Relaxed structures: In2GaAl2As5

Films of In2GaAl2As5 with (11-20) faces were cut to different thicknesses. Each has the bulk's composition, and bare surfaces. Indices refer to the conventional cell of the ordered crystal (R3m). The in-plane lattice was held at the bulk's, and all atoms relaxed.

In2GaAl2As5 (R3m), relaxed in PBEsol (VASP):
{"group": "R3m", "cell": {"a": 4.128, "c": 50.713}, "sites": [["Al", "3a", 0, 0, 0.453], ["Al", "3a", 0, 0, 0.85], ["As", "3a", 0, 0, 0.0004], ["As", "3a", 0, 0, 0.1984], ["As", "3a", 0, 0, 0.4047], ["As", "3a", 0, 0, 0.5956], ["As", "3a", 0, 0, 0.8014], ["Ga", "3a", 0, 0, 0.247], ["In", "3a", 0, 0, 0.0519], ["In", "3a", 0, 0, 0.6475]]}

The (11-20) surface of In2GaAl2As5 (R3m), 4.1 Å film, relaxed in PBEsol (VASP):
20
Lattice="17.0742 0.0006 0 -0.9979 7.0787 0 0 0 15.066" pbc="T T F"
As 13.234 0.761 6.118
As 16.36 3.767 6.09
As 2.51 6.661 6.334
As 6.441 2.287 6.353
As 9.389 5.048 6.351
Al 11.157 0.119 7.228
In 14.094 2.999 7.176
Ga 4.289 1.681 7.302
Al 7.25 4.384 7.307
In 0.176 5.922 7.287
Al 7.749 0.844 7.759
In 0.675 2.382 7.778
Al 10.658 3.659 7.841
Ga 3.789 5.22 7.762
In 13.596 6.537 7.892
As 9.886 1.508 8.717
As 3.009 3.121 8.729
As 5.941 5.826 8.712
As 16.86 0.227 8.976
As 12.735 4.3 8.952

The (11-20) surface of In2GaAl2As5 (R3m), 6.2 Å film, relaxed in PBEsol (VASP):
30
Lattice="17.0742 0.0006 0 -0.9979 7.0787 0 0 0 17.1298" pbc="T T F"
As 13.349 0.576 6.131
As -0.467 3.489 6.117
As 2.746 6.459 6.34
As 6.607 2.144 6.36
As 9.511 4.915 6.35
In 14.11 2.999 6.746
In 0.215 5.914 6.8
Al 11.102 0.134 6.944
Ga 4.308 1.667 6.986
Al 7.223 4.424 6.999
As 16.851 0.165 8.566
Al 7.4 1.253 8.564
As 9.88 1.547 8.565
In 0.351 2.741 8.565
As 3.019 3.073 8.565
Al 10.271 4.041 8.566
As 12.74 4.31 8.566
Ga 3.475 5.557 8.565
As 5.954 5.851 8.564
In 13.2 6.902 8.567
Ga 4.308 1.667 10.143
Al 7.222 4.424 10.13
Al 11.101 0.134 10.187
In 0.216 5.913 10.331
In 14.111 2.999 10.386
As 6.607 2.144 10.769
As 9.51 4.915 10.78
As 2.747 6.458 10.789
As 13.349 0.576 11.002
As -0.466 3.489 11.014

The (11-20) surface of In2GaAl2As5 (R3m), 8.3 Å film, relaxed in PBEsol (VASP):
40
Lattice="17.0742 0.0006 0 -0.9979 7.0787 0 0 0 19.1936" pbc="T T F"
As 13.321 0.588 6.042
As -0.485 3.508 6.007
As 6.605 2.153 6.385
As 9.489 4.922 6.375
As 2.784 6.455 6.37
In 14.15 2.943 6.817
In 0.286 5.837 6.908
Al 11.154 0.098 7.054
Ga 4.354 1.627 7.132
Al 7.256 4.38 7.164
In 0.429 2.637 8.336
In 13.332 6.804 8.334
Al 7.466 1.181 8.481
Al 10.353 3.964 8.471
Ga 3.534 5.472 8.508
As 16.932 0.099 8.615
As 9.927 1.497 8.638
As 3.049 3.02 8.636
As 12.797 4.258 8.612
As 5.989 5.81 8.67
As 6.488 2.27 10.524
As 13.296 0.719 10.583
As 16.433 3.638 10.579
As 9.428 5.037 10.556
As 2.55 6.56 10.558
Al 10.852 0.425 10.723
Ga 4.033 1.933 10.686
Al 6.967 4.72 10.713
In 13.831 3.265 10.86
In -0.07 6.176 10.858
Al 7.755 0.84 12.03
Al 10.655 3.637 12.14
Ga 3.855 5.167 12.062
In 0.785 2.298 12.286
In 13.651 6.483 12.377
As 9.988 1.383 12.82
As 3.284 2.915 12.824
As 6.106 5.692 12.809
As 12.822 4.127 13.152
As -0.984 7.047 13.187
